Relaxed structures: Ba4Ti3O10

In Ba4Ti3O10, one O atom in 20 (site 3 of 4) was replaced by As or Se. All runs used one cell of 34 atoms, in which the atoms and the lattice relaxed.

Ba4Ti3O10 (Fmm2), relaxed in HISS:
{"group": "Fmm2", "cell": {"a": 5.655, "b": 29.014, "c": 5.674}, "sites": [["Ba", "8c", 0, 0.0677, 0.0012], ["Ba", "8c", 0, 0.2015, 0.0025], ["O", "8c", 0, 0.0679, 0.5154], ["O", "8c", 0, 0.2029, 0.5145], ["O", "8d", 0.2432, 0, 0.2695], ["O", "16e", 0.2443, 0.1368, 0.2668], ["Ti", "4a", 0, 0, 0.4869], ["Ti", "8c", 0, 0.1371, 0.4903]]}

As substituting for O (site 3 of 4) in Ba4Ti3O10 (Fmm2), 1 in 20, relaxed in r2SCAN:
34
Lattice="5.8696 0 -0.1723 0.1739 0 -5.8954 -0.087 14.5907 2.9477" pbc="T T T"
O 4.538 4.054 -4.465
As 1.619 0 -4.374
O 4.536 0 -4.386
O 1.481 3.991 -4.303
Ba 5.927 12.436 -3.177
Ti 0.14 4.051 -3.053
Ba 3.039 5.919 -3.067
Ti 3.096 10.52 -3.147
O 3.161 12.525 -3.097
Ti 5.699 0 -2.988
Ba 3.091 2.198 -2.983
Ba 0.142 8.673 -2.957
O 5.804 2.09 -2.9
O 0.09 5.972 -2.864
O 2.948 8.611 -2.866
O 1.608 0 -1.457
O 4.34 4.183 -1.455
O 4.451 10.537 -1.517
O 4.543 0 -1.448
O 1.529 4.055 -1.418
O 1.394 10.6 -1.355
Ti 3.014 0 -0.296
Ba 5.84 2.154 -0.229
Ti 3.009 4.07 -0.199
O 3.074 2.065 -0.149
Ba 2.952 8.671 -0.12
Ti 0.053 10.54 -0.106
Ba 0.055 5.918 -0.01
Ba 3.004 12.393 -0.035
O 5.717 12.501 0.048
O 2.861 5.98 0.081
O 0.003 8.618 0.084
O 4.253 10.408 1.492
O 1.442 10.535 1.53

As substituting for O (site 3 of 4) in Ba4Ti3O10 (Fmm2), 1 in 20, relaxed in PBEsol:
34
Lattice="5.8099 0 -0.1697 0.1716 0 -5.8269 -0.0858 14.5126 2.9135" pbc="T T T"
O 4.48 4.035 -4.42
As 1.593 0 -4.333
O 4.454 0 -4.326
O 1.48 3.972 -4.264
Ti 3.067 10.459 -3.093
Ba 5.867 12.358 -3.132
O 3.123 12.454 -3.065
Ba 3.058 2.186 -2.951
Ti 0.145 4.038 -2.994
Ba 3.009 5.888 -3.029
Ti 5.647 0 -2.936
O 5.742 2.077 -2.869
Ba 0.14 8.628 -2.915
O 0.086 5.958 -2.841
O 2.911 8.55 -2.84
O 1.596 0 -1.474
O 4.307 4.164 -1.453
O 4.394 10.477 -1.507
O 4.538 0 -1.386
O 1.495 4.037 -1.414
O 1.394 10.541 -1.351
Ti 2.995 0 -0.285
O 3.037 2.058 -0.152
Ba 5.781 2.154 -0.218
Ti 2.981 4.053 -0.18
Ba 2.924 8.625 -0.115
Ti 0.06 10.475 -0.081
Ba 0.055 5.885 -0.001
Ba 2.972 12.327 -0.037
O 5.656 12.435 0.044
O 2.825 5.962 0.074
O 0 8.554 0.072
O 4.221 10.348 1.46
O 1.41 10.475 1.499

As substituting for O (site 3 of 4) in Ba4Ti3O10 (Fmm2), 1 in 20, relaxed in HSE06:
34
Lattice="5.8763 0 -0.1715 0.1721 0 -5.936 -0.0861 14.4556 2.968" pbc="T T T"
O 4.559 4.012 -4.484
As 1.618 0 -4.404
O 4.548 0 -4.386
O 1.469 3.942 -4.319
Ti 3.09 10.422 -3.193
Ba 5.926 12.33 -3.21
Ti 0.128 4.011 -3.101
Ba 3.042 5.859 -3.112
O 3.172 12.415 -3.117
Ti 5.696 0 -3.007
Ba 3.097 2.174 -3.004
Ba 0.152 8.599 -2.998
O 5.806 2.067 -2.896
O 0.096 5.91 -2.873
O 2.938 8.539 -2.855
O 1.629 0 -1.459
O 4.544 0 -1.461
O 4.33 4.159 -1.453
O 4.473 10.444 -1.516
O 1.549 4.017 -1.415
O 1.383 10.514 -1.351
Ti 3.003 0 -0.32
Ba 5.84 2.126 -0.242
Ti 3.004 4.033 -0.225
O 3.086 2.041 -0.149
Ba 2.956 8.596 -0.144
Ti 0.042 10.444 -0.133
Ba 0.066 5.857 -0.03
Ba 3.011 12.282 -0.036
O 2.852 5.917 0.113
O 0.01 8.545 0.095
O 5.72 12.389 0.072
O 4.244 10.296 1.515
O 1.463 10.438 1.553

Se substituting for O (site 3 of 4) in Ba4Ti3O10 (Fmm2), 1 in 20, relaxed in r2SCAN:
34
Lattice="5.9376 0 -0.1253 0.1264 0 -5.9861 -0.0632 14.3849 2.993" pbc="T T T"
Se 1.556 0 -4.471
O 4.599 3.992 -4.484
O 1.459 3.917 -4.357
O 4.52 0 -4.282
Ti 3.078 10.377 -3.21
Ba 5.955 12.275 -3.194
Ti 0.088 3.986 -3.145
Ba 3.035 5.82 -3.112
O 3.18 12.372 -3.079
Ti 5.707 0 -2.992
Ba 3.083 2.122 -3.027
Ba 0.114 8.562 -3.028
O 5.867 2.037 -2.876
O 0.086 5.888 -2.881
O 2.958 8.491 -2.852
O 1.721 0 -1.495
O 4.536 10.393 -1.491
O 4.606 0 -1.402
O 1.573 3.991 -1.406
O 4.365 4.117 -1.447
O 1.396 10.468 -1.364
Ti 3.026 0 -0.313
Ba 5.892 2.11 -0.201
Ti 3.015 4.008 -0.217
Ti 0.025 10.399 -0.152
O 3.117 2.013 -0.086
Ba 2.972 8.565 -0.119
Ba 0.051 5.823 -0.035
Ba 3.02 12.263 -0.033
O 2.895 5.894 0.141
O 0.023 8.497 0.112
O 5.804 12.348 0.117
O 4.302 10.268 1.546
O 1.51 10.394 1.587

Se substituting for O (site 3 of 4) in Ba4Ti3O10 (Fmm2), 1 in 20, relaxed in PBEsol:
34
Lattice="5.8664 0 -0.1424 0.1438 0 -5.9013 -0.0719 14.3333 2.9507" pbc="T T T"
Se 1.55 0 -4.414
O 4.537 3.982 -4.447
O 4.461 0 -4.26
O 1.468 3.909 -4.309
Ti 3.06 10.334 -3.152
Ba 5.898 12.223 -3.16
Ti 0.108 3.98 -3.076
Ba 3.014 5.8 -3.071
Ti 5.657 0 -2.961
Ba 3.057 2.116 -2.99
Ba 0.127 8.531 -2.977
O 3.146 12.323 -3.048
O 5.803 2.03 -2.861
O 0.088 5.884 -2.849
O 2.926 8.445 -2.828
O 1.69 0 -1.495
O 4.465 10.352 -1.497
O 4.576 0 -1.376
O 1.535 3.98 -1.408
O 4.328 4.104 -1.45
O 1.396 10.424 -1.358
Ti 3.003 0 -0.303
Ba 5.826 2.11 -0.209
Ti 2.988 3.999 -0.201
O 3.074 2.011 -0.097
Ba 2.942 8.533 -0.121
Ti 0.036 10.353 -0.125
Ba 0.055 5.802 -0.026
Ba 2.986 12.218 -0.039
O 2.854 5.889 0.123
O 0.016 8.45 0.102
O 5.731 12.303 0.09
O 4.256 10.229 1.501
O 1.463 10.353 1.543

Se substituting for O (site 3 of 4) in Ba4Ti3O10 (Fmm2), 1 in 20, relaxed in HISS:
34
Lattice="5.9085 0 -0.1352 0.1363 0 -5.9551 -0.0682 14.2889 2.9775" pbc="T T T"
O 4.587 3.963 -4.468
Se 1.559 0 -4.449
O 4.516 0 -4.263
O 1.449 3.892 -4.328
Ti 3.074 10.312 -3.199
Ba 5.934 12.194 -3.189
Ti 0.097 3.956 -3.127
Ba 3.03 5.782 -3.106
O 3.17 12.29 -3.072
Ti 5.68 0 -2.991
Ba 3.075 2.109 -3.017
Ba 0.126 8.505 -3.014
O 5.841 2.023 -2.872
O 0.086 5.835 -2.868
O 2.943 8.448 -2.844
O 1.721 0 -1.481
O 4.519 10.326 -1.491
O 4.574 0 -1.415
O 1.572 3.961 -1.401
O 4.337 4.091 -1.439
O 1.38 10.397 -1.35
Ti 3.01 0 -0.322
Ba 5.866 2.095 -0.211
Ti 3.006 3.977 -0.222
O 3.102 1.999 -0.094
Ba 2.962 8.506 -0.128
Ti 0.029 10.333 -0.15
Ba 0.057 5.784 -0.037
Ba 3.007 12.179 -0.04
O 2.875 5.841 0.134
O 0.018 8.454 0.11
O 5.773 12.266 0.106
O 4.269 10.198 1.539
O 1.504 10.328 1.576

Se substituting for O (site 3 of 4) in Ba4Ti3O10 (Fmm2), 1 in 20, relaxed in HSE06:
34
Lattice="5.9654 0 -0.1099 0.1105 0 -6.0293 -0.0553 14.242 3.0147" pbc="T T T"
Se 1.524 0 -4.521
O 4.626 3.955 -4.501
O 1.437 3.868 -4.371
O 4.514 0 -4.23
Ti 0.064 3.947 -3.193
Ba 3.033 5.756 -3.152
Ti 3.084 10.269 -3.247
Ba 5.968 12.142 -3.219
Ba 3.08 2.094 -3.052
Ba 0.12 8.479 -3.076
O 3.205 12.251 -3.088
Ti 5.712 0 -2.989
O 5.878 2.02 -2.858
O 0.087 5.825 -2.891
O 2.949 8.41 -2.838
O 1.779 0 -1.512
O 4.57 10.287 -1.486
O 4.643 0 -1.376
O 1.603 3.952 -1.394
O 4.369 4.096 -1.444
O 1.382 10.374 -1.357
Ti 3.042 0 -0.32
Ba 5.913 2.1 -0.204
Ti 3.029 3.973 -0.232
Ti 0.009 10.295 -0.179
O 3.15 1.991 -0.073
Ba 0.065 5.763 -0.061
Ba 2.978 8.486 -0.137
Ba 3.024 12.148 -0.037
O 0.031 8.417 0.123
O 2.894 5.832 0.177
O 5.823 12.222 0.156
O 4.314 10.146 1.57
O 1.547 10.29 1.621
